Relaxed structures from a DFT study of interstitial Cl in GeO2 (P3121)

They can include metastable forms and reference structures, such as a clean host or a free molecule. Learned potentials proposed many of the starting structures, and made any amorphous part.

A periodic cell (ClGe24O48, charge -1), relaxed in r2SCAN:
73
Lattice="-4.9875 -8.6387 0 -9.9751 0 0 0 0 -11.3487" pbc="T T T"
Ge -13.695 -6.525 -11.336
Ge -6.026 -2.068 -11.329
Ge -8.567 -6.196 -11.219
O -1.695 -0.324 -10.875
O -4.258 -4.919 -10.846
O -6.675 -0.529 -10.816
O -8.925 -4.628 -10.526
O -13.893 -7.549 -9.914
O -8.8 -7.391 -9.941
O -6.209 -3.116 -9.928
O -11.004 -2.566 -9.658
Ge -2.718 -0.062 -9.483
Ge -5.222 -4.477 -9.439
Ge -10.279 -4.176 -9.45
Ge -7.699 -0.116 -9.45
O -11.349 -5.54 -9.025
O -3.762 -1.415 -9.024
O -6.298 -5.763 -8.919
O -8.639 -1.466 -8.887
O -11.678 -8.218 -8.108
O -4.201 -4.043 -8.06
O -6.796 -8.355 -7.992
O -9.377 -4.001 -7.9
Ge -11.113 -6.618 -7.652
Ge -3.605 -2.445 -7.604
Ge -6.141 -6.803 -7.501
Ge -8.638 -2.481 -7.461
O -9.439 -6.851 -7.159
O -4.461 -6.997 -7.013
O -6.97 -2.792 -6.973
O -1.981 -2.701 -6.992
O -4.458 -1.685 -6.255
O -11.922 -5.995 -6.201
O -6.957 -6.051 -6.125
O -9.466 -1.674 -6.116
Ge -8.67 -6.176 -5.731
Ge -3.605 -6.234 -5.669
Ge -6.102 -1.939 -5.701
Ge -1.162 -1.938 -5.632
O -6.814 -0.375 -5.334
O -4.259 -4.666 -5.205
O -9.269 -4.626 -5.162
O -1.789 -0.353 -5.179
O -8.935 -7.269 -4.373
O -13.698 -7.262 -4.237
O -11.328 -3 -4.232
O -6.213 -2.889 -4.22
Ge -7.864 -8.561 -3.852
Ge -12.664 -8.634 -3.84
Ge -5.172 -4.227 -3.753
Ge -10.253 -4.3 -3.724
O -3.95 -1.234 -3.38
O -6.281 -5.488 -3.253
O -8.717 -1.294 -3.276
O -11.303 -5.621 -3.203
O -11.468 -8.342 -2.582
O -6.945 -8.066 -2.454
O -9.146 -3.92 -2.413
O -4.064 -3.866 -2.428
Ge -3.539 -2.233 -1.974
Ge -11.06 -6.777 -1.877
Ge -6.191 -6.608 -1.899
Ge -8.533 -2.359 -1.876
O -1.853 -1.903 -1.688
O -4.533 -7.015 -1.468
O -6.861 -2.688 -1.409
O -9.391 -6.766 -1.336
O -4.36 -1.789 -0.47
O -9.349 -1.689 -0.474
O -12.015 -6.75 -0.405
O -6.904 -5.97 -0.421
Cl -11.478 -4.208 -0.403
Ge -11.061 -1.945 -0.033

A periodic cell (ClGe24O48, charge +1), relaxed in r2SCAN:
73
Lattice="-4.9875 -8.6387 0 -9.9751 0 0 0 0 -11.3487" pbc="T T T"
O -9.164 -4.7 -10.882
O -6.711 -0.373 -10.864
O -4.395 -4.848 -10.798
O -1.72 -0.309 -10.837
Cl -2.805 -3.815 -10.417
O -6.34 -2.992 -9.982
O -11.078 -2.921 -10.013
O -13.791 -7.389 -9.925
O -8.792 -7.327 -9.941
Ge -10.079 -4.367 -9.428
Ge -7.703 -0.047 -9.439
Ge -2.76 -0.007 -9.426
Ge -5.433 -4.335 -9.336
O -11.163 -5.662 -8.963
O -8.75 -1.377 -8.962
O -3.808 -1.34 -8.958
O -6.41 -5.709 -8.912
O -11.686 -8.283 -8.051
O -6.716 -8.33 -8.031
O -9.146 -3.964 -8.01
O -4.396 -3.953 -7.968
Ge -6.117 -6.763 -7.501
Ge -11.047 -6.723 -7.546
Ge -8.559 -2.374 -7.516
Ge -3.646 -2.4 -7.549
O -9.372 -6.946 -7.062
O -4.416 -6.913 -7.092
O -1.957 -2.671 -7.12
O -6.885 -2.617 -7.047
O -11.894 -6.007 -6.174
O -9.443 -1.692 -6.159
O -6.9 -6.048 -6.098
O -4.4 -1.675 -6.135
Ge -13.569 -6.233 -5.676
Ge -1.148 -1.963 -5.706
Ge -8.59 -6.239 -5.643
Ge -6.068 -1.925 -5.634
O -9.218 -4.667 -5.168
O -4.199 -4.663 -5.158
O -6.724 -0.351 -5.21
O -1.769 -0.385 -5.227
O -13.78 -7.305 -4.287
O -8.805 -7.304 -4.252
O -11.319 -3.014 -4.3
O -6.258 -2.98 -4.233
Ge -10.256 -4.319 -3.78
Ge -7.752 -0.003 -3.818
Ge -2.783 -0.021 -3.829
Ge -5.202 -4.306 -3.749
O -8.767 -1.366 -3.359
O -11.289 -5.659 -3.287
O -6.28 -5.62 -3.291
O -3.827 -1.348 -3.334
O -11.732 -8.317 -2.401
O -6.771 -8.298 -2.412
O -9.263 -3.947 -2.361
O -4.183 -3.955 -2.336
Ge -8.539 -2.4 -1.954
Ge -11.091 -6.753 -1.918
Ge -6.142 -6.731 -1.936
Ge -3.571 -2.356 -1.915
O -1.853 -2.481 -1.492
O -9.421 -6.967 -1.407
O -4.473 -7.039 -1.447
O -6.881 -2.667 -1.432
O -11.962 -6.128 -0.504
O -6.904 -6.059 -0.49
O -4.413 -1.679 -0.512
O -9.303 -1.615 -0.544
Ge -10.983 -1.772 -0.121
Ge -13.618 -6.441 -0.035
Ge -8.58 -6.299 -0.012
Ge -6.087 -1.931 -0.039

A periodic cell (ClGe24O48, charge +3), relaxed in r2SCAN:
73
Lattice="-4.9875 -8.6387 0 -9.9751 0 0 0 0 -11.3487" pbc="T T T"
Ge -8.325 -6.231 -11.319
Ge -6.059 -2.009 -11.32
Ge -3.857 -6.371 -11.241
O -8.997 -4.644 -10.924
O -6.865 -0.49 -10.897
O -1.707 -0.354 -10.909
O -4.283 -4.76 -10.742
Cl -11.103 -6.687 -10.403
O -11.192 -2.997 -10.065
O -13.926 -7.487 -9.884
O -8.612 -7.262 -9.914
O -6.323 -3.013 -9.897
Ge -10.007 -4.169 -9.565
Ge -7.899 -0.224 -9.49
Ge -2.712 -0.079 -9.489
Ge -5.323 -4.354 -9.363
O -11.11 -5.639 -9.211
O -8.888 -1.566 -8.971
O -3.817 -1.373 -9.044
O -6.391 -5.682 -8.925
O -11.761 -8.5 -8.151
O -6.753 -8.378 -8.034
O -9.28 -4.066 -7.977
O -4.309 -3.974 -7.972
Ge -3.65 -2.385 -7.609
Ge -6.244 -6.773 -7.542
Ge -8.68 -2.483 -7.466
O -1.98 -2.608 -7.105
O -4.591 -6.951 -6.977
O -7.003 -2.718 -7.003
Ge -11.354 -7.572 -6.756
O -9.637 -7.225 -6.779
O -12.091 -6.103 -6.173
O -7.109 -6.083 -6.153
O -4.484 -1.603 -6.24
O -9.48 -1.64 -6.141
Ge -8.763 -6.189 -5.653
Ge -6.106 -1.96 -5.712
Ge -1.214 -1.815 -5.741
Ge -3.812 -6.124 -5.643
O -6.759 -0.229 -5.4
O -1.913 -0.251 -5.277
O -9.308 -4.586 -5.244
O -4.362 -4.531 -5.183
O -11.35 -2.808 -4.275
O -13.817 -7.189 -4.216
O -6.308 -2.785 -4.183
O -8.889 -7.219 -4.06
Ge -12.702 -8.463 -3.808
Ge -10.246 -4.081 -3.816
Ge -5.302 -4.173 -3.718
Ge -2.726 -0.011 -3.748
O -6.308 -5.565 -3.318
O -11.11 -5.541 -3.288
O -8.636 -1.202 -3.305
O -3.847 -1.235 -3.216
O -11.368 -8.226 -2.68
Ge -10.206 -6.914 -2.705
O -6.608 -8.25 -2.458
O -9.14 -3.819 -2.482
O -4.234 -3.906 -2.353
Ge -5.976 -6.679 -1.994
Ge -8.468 -2.298 -1.917
Ge -3.59 -2.349 -1.848
O -4.304 -6.948 -1.481
O -1.886 -2.576 -1.484
O -6.824 -2.66 -1.425
O -9.202 -7.026 -1.309
O -6.669 -6.045 -0.488
O -9.338 -1.629 -0.532
O -4.385 -1.697 -0.414
O -12.007 -6.146 -0.241
Ge -11.022 -1.891 -0.093

A periodic cell (ClGe24O48, charge +5), relaxed in r2SCAN:
73
Lattice="-4.9875 -8.6387 0 -9.9751 0 0 0 0 -11.3487" pbc="T T T"
O -9.163 -5.088 -10.882
O -3.666 -4.47 -10.946
O -6.689 -0.306 -10.859
O -1.493 -0.575 -10.728
Ge -10.832 -5.048 -10.387
O -13.971 -7.282 -10.175
O -11.201 -3.357 -10.127
O -8.69 -7.663 -10.01
O -6.072 -3.013 -10.003
Ge -4.31 -3.303 -9.823
Ge -8.035 -0.037 -9.767
Ge -2.633 -0.282 -9.446
O -11.544 -6.032 -9.143
O -6.654 -5.7 -9.095
O -3.56 -1.793 -8.978
O -8.866 -1.404 -8.999
Cl -7.072 -4.559 -8.36
O -8.461 -4.269 -8.337
O -4.229 -4.016 -8.15
O -12.316 -8.34 -8.031
O -1.837 -0.038 -7.907
Ge -11.412 -6.803 -7.576
Ge -3.518 -2.661 -7.265
Ge -8.239 -1.223 -7.337
O -9.764 -7.078 -7.063
O -4.764 -7.038 -6.857
O -1.821 -2.781 -6.886
O -6.952 -2.346 -6.949
Ge -6.385 -7.623 -6.601
O -7.318 -6.173 -6.265
O -12.19 -5.903 -6.307
O -4.335 -1.623 -6.11
O -9.485 -1.137 -6.124
Ge -8.996 -6.293 -5.667
Ge -3.813 -6.15 -5.638
Ge -10.999 -1.872 -5.613
Ge -6.003 -1.781 -5.537
O -9.477 -4.654 -5.285
O -4.386 -4.523 -5.266
O -6.83 -0.229 -5.256
O -1.813 -0.22 -5.233
O -9.006 -7.342 -4.242
O -13.839 -7.171 -4.204
O -6.276 -2.804 -4.154
O -11.16 -2.744 -4.119
Ge -12.77 -8.496 -3.771
Ge -7.831 -8.511 -3.664
Ge -10.237 -4.211 -3.741
Ge -5.255 -4.178 -3.739
O -6.287 -5.544 -3.33
O -8.773 -1.232 -3.308
O -11.255 -5.553 -3.22
O -3.776 -1.254 -3.134
O -6.584 -8.209 -2.482
O -11.711 -8.21 -2.382
O -9.109 -3.935 -2.422
O -4.15 -3.923 -2.392
Ge -10.893 -6.726 -1.97
Ge -5.955 -6.636 -1.989
Ge -8.484 -2.352 -1.987
Ge -3.48 -2.41 -1.822
O -4.234 -6.715 -1.587
O -9.269 -7.181 -1.477
O -6.788 -2.57 -1.522
O -1.789 -2.628 -1.429
O -6.732 -6.196 -0.455
O -11.708 -6.013 -0.428
O -9.195 -1.79 -0.446
O -4.338 -1.964 -0.245
Ge -8.388 -6.594 -0.051
Ge -3.562 -6.141 -0.093
Ge -6.152 -1.887 -0.065
Ge -10.869 -2.099 0.001

A periodic cell (ClGe24O48, atomic moments summing to 0.9 μB), relaxed in r2SCAN:
73
Lattice="-4.9875 -8.6387 0 -9.9751 0 0 0 0 -11.3487" pbc="T T T"
Ge -13.645 -6.428 -11.299
Ge -8.583 -6.23 -11.297
Ge -6.094 -2.02 -11.323
Ge -1.044 -1.793 -11.293
O -4.229 -4.834 -10.813
O -9.144 -4.652 -10.761
O -6.74 -0.474 -10.815
O -1.645 -0.23 -10.759
O -13.87 -7.467 -9.899
O -8.806 -7.32 -9.925
O -6.263 -3.08 -9.929
O -11.18 -2.803 -9.841
Ge -7.736 -8.616 -9.402
Ge -5.228 -4.403 -9.421
Ge -10.237 -4.248 -9.432
Ge -7.74 -0.084 -9.421
O -11.321 -5.575 -9.005
O -3.75 -1.365 -8.983
O -6.289 -5.709 -8.917
O -8.765 -1.406 -8.901
O -11.699 -8.246 -8.072
O -9.262 -3.993 -7.98
O -4.204 -3.986 -8.044
O -6.791 -8.292 -7.947
Ge -11.107 -6.654 -7.615
Ge -3.579 -2.41 -7.568
Ge -6.1 -6.741 -7.497
Ge -8.606 -2.441 -7.483
O -9.429 -6.89 -7.133
O -6.914 -2.668 -7.057
O -4.424 -6.971 -7.024
O -1.928 -2.668 -7.019
O -11.913 -5.979 -6.194
O -4.416 -1.676 -6.194
O -6.924 -6.005 -6.122
O -9.425 -1.732 -6.09
Ge -13.565 -6.234 -5.651
Ge -8.625 -6.208 -5.72
Ge -6.086 -1.904 -5.7
Ge -11.1 -1.982 -5.603
O -6.782 -0.348 -5.267
O -4.235 -4.663 -5.182
O -9.25 -4.648 -5.208
O -1.722 -0.391 -5.145
O -8.82 -7.276 -4.33
O -6.271 -2.916 -4.266
O -13.731 -7.279 -4.235
O -11.317 -3.055 -4.208
Ge -7.766 -8.576 -3.808
Ge -10.233 -4.379 -3.763
Ge -5.228 -4.244 -3.782
Ge -7.735 -0.024 -3.816
O -11.184 -5.82 -3.365
O -6.286 -5.546 -3.269
O -8.79 -1.331 -3.289
O -3.885 -1.222 -3.325
O -11.632 -8.401 -2.451
O -6.796 -8.158 -2.403
O -9.145 -3.979 -2.43
O -4.196 -3.842 -2.405
Ge -11.04 -6.837 -1.916
Ge -6.132 -6.626 -1.889
Ge -8.563 -2.404 -1.904
Ge -3.627 -2.249 -1.921
O -1.896 -2.023 -1.521
O -4.461 -6.955 -1.429
O -9.37 -6.915 -1.379
O -6.895 -2.678 -1.404
Cl -11.708 -4.309 -0.92
O -9.345 -1.71 -0.471
O -11.913 -6.598 -0.355
O -6.914 -5.97 -0.449
O -4.418 -1.727 -0.438

A periodic cell (ClGe24O48, charge +2, atomic moments summing to 0.9 μB), relaxed in r2SCAN:
73
Lattice="-4.9875 -8.6387 0 -9.9751 0 0 0 0 -11.3487" pbc="T T T"
O -9.136 -4.702 -10.883
O -6.702 -0.376 -10.864
O -4.346 -4.852 -10.761
O -1.706 -0.317 -10.829
Cl -2.764 -3.859 -10.414
O -11.084 -2.957 -10.026
O -6.345 -3.003 -9.98
O -13.798 -7.4 -9.932
O -8.79 -7.333 -9.944
Ge -10.036 -4.371 -9.425
Ge -7.707 -0.057 -9.446
Ge -2.759 -0.011 -9.427
Ge -5.443 -4.339 -9.331
O -11.169 -5.641 -8.975
O -8.75 -1.388 -8.967
O -3.782 -1.376 -8.982
O -6.412 -5.715 -8.912
O -11.7 -8.276 -8.054
O -6.732 -8.336 -8.021
O -9.129 -3.966 -8
O -4.345 -3.955 -8.007
Ge -6.127 -6.773 -7.495
Ge -11.076 -6.714 -7.546
Ge -8.553 -2.368 -7.51
Ge -3.634 -2.39 -7.535
O -9.395 -6.925 -7.075
O -4.424 -6.908 -7.096
O -1.948 -2.668 -7.106
O -6.875 -2.607 -7.049
O -11.914 -5.984 -6.183
O -9.435 -1.682 -6.156
O -6.917 -6.041 -6.104
O -4.403 -1.661 -6.135
Ge -3.611 -6.223 -5.679
Ge -1.139 -1.947 -5.695
Ge -8.607 -6.228 -5.648
Ge -6.072 -1.911 -5.63
O -9.234 -4.656 -5.176
O -4.219 -4.65 -5.172
O -1.777 -0.372 -5.227
O -6.725 -0.333 -5.207
O -13.791 -7.292 -4.288
O -8.827 -7.304 -4.264
O -11.317 -2.989 -4.281
O -6.266 -2.966 -4.231
Ge -12.745 -8.622 -3.815
Ge -10.259 -4.306 -3.778
Ge -5.224 -4.308 -3.758
Ge -2.792 -0.01 -3.832
O -8.767 -1.349 -3.353
O -11.296 -5.639 -3.281
O -6.294 -5.628 -3.3
O -3.839 -1.336 -3.324
O -11.736 -8.296 -2.396
O -6.783 -8.306 -2.408
O -9.257 -3.943 -2.364
O -4.195 -3.969 -2.347
Ge -8.524 -2.401 -1.963
Ge -11.083 -6.734 -1.919
Ge -6.145 -6.737 -1.948
Ge -3.586 -2.371 -1.929
O -4.473 -7.046 -1.462
O -9.417 -6.966 -1.408
O -6.867 -2.659 -1.437
O -1.88 -2.539 -1.437
O -11.965 -6.118 -0.499
O -6.887 -6.069 -0.489
O -4.389 -1.741 -0.477
O -9.296 -1.625 -0.544
Ge -10.971 -1.771 -0.115
Ge -13.623 -6.467 -0.049
Ge -8.564 -6.307 -0.016
Ge -6.087 -1.938 -0.032

A periodic cell (ClGe24O48, charge +4, atomic moments summing to 0.8 μB), relaxed in r2SCAN:
73
Lattice="-4.9875 -8.6387 0 -9.9751 0 0 0 0 -11.3487" pbc="T T T"
O -3.698 -4.477 -10.889
O -6.634 -0.287 -10.92
O -9.074 -5.178 -10.842
O -1.472 -0.639 -10.697
Ge -10.73 -5.087 -10.334
O -13.925 -7.33 -10.22
O -11.109 -3.396 -10.156
O -8.746 -7.825 -10.051
O -5.982 -2.911 -10.096
Ge -8.016 -0.124 -9.865
Ge -4.399 -3.488 -9.646
Ge -2.677 -0.426 -9.461
O -11.524 -6.047 -9.124
O -8.862 -1.465 -9.066
O -3.532 -1.969 -8.955
O -6.881 -5.998 -8.733
Cl -7.491 -4.659 -8.46
O -12.329 -8.393 -8.088
O -8.92 -4.65 -8.084
O -4.298 -4.125 -7.981
O -1.922 -0.117 -7.903
Ge -11.431 -6.873 -7.576
Ge -8.263 -1.265 -7.399
Ge -3.541 -2.738 -7.163
O -9.823 -7.175 -6.959
O -6.978 -2.361 -6.957
O -4.823 -7.03 -6.91
Ge -6.504 -7.477 -6.796
O -1.842 -2.808 -6.807
O -12.25 -5.94 -6.356
O -9.464 -1.154 -6.152
O -7.366 -6.154 -6.072
O -4.384 -1.596 -6.146
Ge -3.883 -6.143 -5.695
Ge -9.076 -6.251 -5.63
Ge -6.047 -1.759 -5.557
Ge -1.046 -1.769 -5.626
O -9.557 -4.608 -5.268
O -4.365 -4.49 -5.269
O -6.824 -0.186 -5.264
O -1.821 -0.121 -5.319
O -9.066 -7.273 -4.173
O -13.861 -7.13 -4.232
O -6.266 -2.773 -4.158
O -11.117 -2.615 -4.102
Ge -12.757 -8.425 -3.79
Ge -7.793 -8.417 -3.758
Ge -10.23 -4.096 -3.71
Ge -5.217 -4.121 -3.727
O -6.26 -5.454 -3.256
O -8.729 -1.162 -3.276
O -3.642 -1.247 -3.317
O -11.241 -5.434 -3.153
O -6.557 -8.151 -2.545
O -11.687 -8.122 -2.416
O -9.064 -3.849 -2.413
O -4.072 -3.841 -2.424
Ge -10.838 -6.664 -1.977
Ge -5.917 -6.61 -1.976
Ge -8.398 -2.284 -1.967
Ge -3.368 -2.309 -1.932
O -4.185 -6.647 -1.596
O -9.236 -7.175 -1.478
O -1.699 -2.624 -1.476
O -6.709 -2.529 -1.534
O -4.189 -1.679 -0.463
O -6.679 -6.296 -0.405
O -11.652 -5.985 -0.405
O -9.143 -1.72 -0.433
Ge -13.474 -6.136 -0.081
Ge -5.933 -1.81 -0.15
Ge -8.339 -6.7 -0.021
Ge -10.813 -2.127 -0.017

A periodic cell (ClGe24O48, charge +5), relaxed in r2SCAN:
73
Lattice="-4.9875 -8.6387 0 -9.9751 0 0 0 0 -11.3487" pbc="T T T"
Ge -5.942 -1.914 -11.286
O -8.634 -4.565 -11.112
Ge -4.936 -6.863 -10.895
O -6.775 -0.456 -10.752
O -1.581 -0.346 -10.789
O -4.312 -5.163 -10.673
Cl -12.08 -5.088 -10.464
O -10.89 -3.098 -10.152
O -8.702 -7.296 -10.047
O -6.3 -3.136 -10.022
Ge -9.166 -3.49 -9.83
O -14.153 -7.81 -9.629
Ge -2.851 -0.106 -9.531
Ge -5.302 -4.408 -9.361
Ge -7.898 -0.377 -9.412
O -11.761 -5.771 -9.26
O -6.163 -5.967 -9.094
O -3.899 -1.455 -9.107
O -8.636 -1.971 -8.954
O -9.15 -4.292 -8.22
O -6.936 -8.432 -8.039
O -4.363 -3.989 -7.959
O -6.979 -0.017 -7.954
Ge -3.79 -2.354 -7.575
Ge -6.313 -6.884 -7.531
Ge -8.768 -2.956 -7.123
O -2.128 -2.606 -7.086
O -9.853 -7.136 -6.84
O -7.056 -2.862 -6.798
Ge -11.549 -7.555 -6.696
O -4.757 -7.062 -6.746
O -7.263 -5.933 -6.385
O -9.586 -1.647 -6.296
O -4.638 -1.512 -6.262
O -12.285 -6.119 -6.037
Ge -8.895 -6.087 -5.825
Ge -1.318 -1.703 -5.826
Ge -6.22 -1.882 -5.618
Ge -3.997 -6.083 -5.503
O -9.341 -4.362 -5.514
O -1.997 -0.117 -5.419
O -6.89 -0.158 -5.28
O -4.509 -4.454 -5.163
O -11.342 -2.613 -4.294
O -8.881 -7.038 -4.189
O -6.345 -2.651 -4.046
Ge -7.732 -8.486 -3.856
O -13.954 -7.045 -3.936
Ge -10.189 -3.866 -3.942
Ge -12.709 -8.307 -3.65
Ge -5.312 -4.029 -3.631
O -11 -5.366 -3.467
O -3.859 -1.042 -3.237
O -6.227 -5.467 -3.146
O -8.659 -1.019 -3.113
Ge -10.134 -6.714 -2.776
O -8.984 -3.723 -2.677
O -6.499 -8.254 -2.644
O -11.328 -7.986 -2.625
O -4.131 -3.759 -2.37
Ge -5.584 -6.824 -2.249
Ge -8.338 -2.276 -1.914
Ge -3.536 -2.177 -1.909
O -8.979 -6.86 -1.506
O -1.831 -2.461 -1.52
O -6.686 -2.546 -1.417
O -4.255 -7.269 -1.17
O -6.477 -6.408 -0.474
O -9.205 -1.879 -0.382
O -4.262 -1.626 -0.383
O -11.652 -5.726 -0.31
Ge -10.973 -1.866 -0.114
Ge -8.234 -6.26 -0.03

A periodic cell (ClGe24O48, charge +5), relaxed in HSE06:
73
Lattice="-4.9875 -8.6387 0 -9.9751 0 0 0 0 -11.3487" pbc="T T T"
O -3.714 -4.492 -10.891
O -9.197 -5.151 -10.846
O -6.686 -0.344 -10.84
O -1.471 -0.638 -10.705
Ge -10.845 -5.066 -10.378
O -13.907 -7.289 -10.191
O -11.2 -3.392 -10.183
O -8.647 -7.702 -10.041
O -6.042 -2.994 -10.008
Ge -4.316 -3.302 -9.805
Ge -7.999 -0.026 -9.763
Ge -2.608 -0.297 -9.47
O -11.505 -6.011 -9.105
O -6.629 -5.661 -9.071
O -3.539 -1.79 -8.996
O -8.825 -1.375 -9.011
Cl -7.063 -4.544 -8.346
O -8.427 -4.243 -8.342
O -4.229 -3.964 -8.14
O -12.322 -8.32 -8.029
O -1.85 -0.003 -7.943
Ge -11.436 -6.79 -7.561
Ge -8.243 -1.214 -7.361
Ge -3.522 -2.62 -7.284
O -9.828 -7.083 -7.021
O -1.855 -2.733 -6.879
O -6.978 -2.308 -6.933
O -4.803 -7.065 -6.794
Ge -6.406 -7.645 -6.615
O -7.362 -6.232 -6.307
O -12.257 -5.928 -6.33
O -9.492 -1.184 -6.181
O -4.374 -1.643 -6.143
Ge -9.001 -6.338 -5.669
Ge -3.834 -6.189 -5.612
Ge -10.982 -1.885 -5.63
Ge -6.011 -1.782 -5.54
O -9.47 -4.727 -5.269
O -1.794 -0.244 -5.25
O -4.399 -4.595 -5.223
O -6.789 -0.248 -5.195
O -8.956 -7.372 -4.265
O -13.785 -7.195 -4.198
O -11.077 -2.766 -4.169
O -6.233 -2.822 -4.192
Ge -12.737 -8.501 -3.751
Ge -10.188 -4.22 -3.753
Ge -7.796 -8.512 -3.679
Ge -5.247 -4.181 -3.738
O -6.282 -5.499 -3.281
O -8.719 -1.219 -3.278
O -11.207 -5.509 -3.175
O -3.714 -1.237 -3.144
O -6.576 -8.149 -2.525
O -9.07 -3.904 -2.469
O -11.736 -8.144 -2.365
O -4.158 -3.869 -2.42
Ge -10.917 -6.692 -1.954
Ge -5.99 -6.602 -1.975
Ge -8.481 -2.348 -1.985
Ge -3.491 -2.386 -1.843
O -4.296 -6.647 -1.542
O -6.814 -2.534 -1.487
O -9.327 -7.159 -1.448
O -1.829 -2.604 -1.43
O -6.8 -6.22 -0.473
O -9.243 -1.836 -0.484
O -11.744 -5.995 -0.416
O -4.348 -1.953 -0.292
Ge -8.425 -6.616 -0.051
Ge -3.584 -6.126 -0.08
Ge -6.128 -1.89 -0.062
Ge -10.887 -2.131 -0.027

A periodic cell (ClGe24O48, charge +4, net moment 1 μB), relaxed in HSE06:
73
Lattice="-4.9875 -8.6387 0 -9.9751 0 0 0 0 -11.3487" pbc="T T T"
O -6.643 -0.271 -10.912
O -9.163 -5.191 -10.801
O -3.763 -4.485 -10.821
O -1.433 -0.666 -10.68
Ge -10.807 -5.072 -10.333
O -13.881 -7.307 -10.2
O -11.173 -3.401 -10.201
O -8.727 -7.837 -10.103
O -5.955 -2.848 -10.12
Ge -7.942 -0.041 -9.809
Ge -4.412 -3.429 -9.635
Ge -2.636 -0.369 -9.499
O -11.5 -6.023 -9.085
O -8.764 -1.412 -9.083
O -3.514 -1.895 -9.004
O -6.88 -5.958 -8.775
Cl -7.439 -4.632 -8.456
O -12.304 -8.343 -8.053
O -8.839 -4.588 -8.041
O -4.279 -3.998 -7.983
O -1.956 -0.07 -7.932
Ge -11.432 -6.816 -7.547
Ge -8.211 -1.27 -7.43
Ge -3.499 -2.609 -7.242
O -9.853 -7.155 -6.949
O -4.809 -7.09 -6.852
O -6.918 -2.29 -6.945
Ge -6.457 -7.555 -6.755
O -1.839 -2.752 -6.839
O -12.295 -5.941 -6.355
O -9.433 -1.23 -6.229
O -7.348 -6.244 -6.108
O -4.353 -1.598 -6.143
Ge -9.026 -6.332 -5.641
Ge -3.879 -6.205 -5.65
Ge -10.947 -1.833 -5.647
Ge -5.993 -1.754 -5.541
O -9.539 -4.735 -5.253
O -1.741 -0.196 -5.321
O -4.437 -4.625 -5.207
O -6.722 -0.207 -5.155
O -8.987 -7.361 -4.222
O -13.798 -7.197 -4.225
O -6.215 -2.798 -4.197
O -11.007 -2.691 -4.164
Ge -12.725 -8.474 -3.755
Ge -7.736 -8.476 -3.782
Ge -10.177 -4.168 -3.734
Ge -5.249 -4.163 -3.719
O -3.558 -1.292 -3.357
O -8.684 -1.198 -3.272
O -6.32 -5.419 -3.185
O -11.229 -5.415 -3.112
O -6.549 -8.118 -2.581
O -9.007 -3.881 -2.489
O -11.766 -8.071 -2.35
O -4.128 -3.824 -2.436
Ge -5.997 -6.591 -1.952
Ge -8.424 -2.328 -1.98
Ge -3.422 -2.319 -1.955
Ge -10.919 -6.636 -1.939
O -9.329 -7.107 -1.457
O -4.296 -6.584 -1.532
O -1.782 -2.603 -1.471
O -6.757 -2.484 -1.511
O -9.222 -1.835 -0.494
O -4.255 -1.636 -0.549
O -6.789 -6.315 -0.42
O -11.741 -5.953 -0.383
Ge -5.96 -1.771 -0.168
Ge -3.58 -6.103 -0.055
Ge -8.428 -6.666 -0.023
Ge -10.867 -2.147 -0.048

A periodic cell (ClGe24O48, charge +3), relaxed in HSE06:
73
Lattice="-4.9875 -8.6387 0 -9.9751 0 0 0 0 -11.3487" pbc="T T T"
Ge -8.344 -6.241 -11.343
Ge -6.095 -2.016 -11.321
Ge -3.856 -6.382 -11.214
O -8.999 -4.681 -10.913
O -1.692 -0.381 -10.872
O -6.869 -0.523 -10.847
O -4.302 -4.807 -10.711
Cl -11.107 -6.678 -10.404
O -11.141 -3 -10.095
O -8.581 -7.273 -9.962
O -13.891 -7.503 -9.895
O -6.306 -3.042 -9.935
Ge -9.998 -4.173 -9.593
Ge -7.88 -0.212 -9.465
Ge -2.686 -0.05 -9.487
Ge -5.319 -4.345 -9.364
O -11.101 -5.626 -9.249
O -3.773 -1.323 -9.026
O -6.357 -5.644 -8.869
O -8.868 -1.517 -8.937
O -11.767 -8.453 -8.146
O -6.749 -8.313 -8.059
O -9.303 -4.017 -8.025
O -4.314 -3.907 -8.016
Ge -3.66 -2.351 -7.627
Ge -6.236 -6.749 -7.528
Ge -8.718 -2.467 -7.476
O -2.032 -2.579 -7.077
O -7.069 -2.697 -6.99
O -4.619 -6.931 -6.934
Ge -11.35 -7.599 -6.735
O -9.661 -7.242 -6.725
O -4.543 -1.621 -6.291
O -12.111 -6.165 -6.17
O -7.134 -6.126 -6.157
O -9.537 -1.682 -6.163
Ge -6.128 -1.987 -5.74
Ge -1.238 -1.853 -5.724
Ge -8.757 -6.224 -5.645
Ge -3.801 -6.161 -5.622
O -6.766 -0.263 -5.405
O -9.296 -4.644 -5.235
O -4.321 -4.586 -5.156
O -1.918 -0.316 -5.226
O -11.323 -2.87 -4.302
O -13.773 -7.229 -4.224
O -6.249 -2.814 -4.234
O -8.857 -7.231 -4.054
Ge -12.675 -8.486 -3.814
Ge -10.219 -4.108 -3.836
Ge -5.258 -4.172 -3.735
Ge -2.695 -0.005 -3.719
O -11.048 -5.553 -3.289
O -6.243 -5.538 -3.296
O -8.584 -1.203 -3.301
O -3.803 -1.194 -3.167
O -11.341 -8.213 -2.734
Ge -10.186 -6.929 -2.725
O -6.595 -8.183 -2.471
O -9.143 -3.785 -2.525
O -4.233 -3.847 -2.381
Ge -5.972 -6.641 -1.983
Ge -8.492 -2.293 -1.931
Ge -3.615 -2.324 -1.831
O -4.336 -6.907 -1.434
O -6.881 -2.631 -1.401
O -1.941 -2.539 -1.441
O -9.238 -6.996 -1.314
O -9.389 -1.638 -0.589
O -6.72 -6.038 -0.523
O -4.449 -1.711 -0.433
O -12.022 -6.151 -0.207
Ge -11.033 -1.888 -0.094
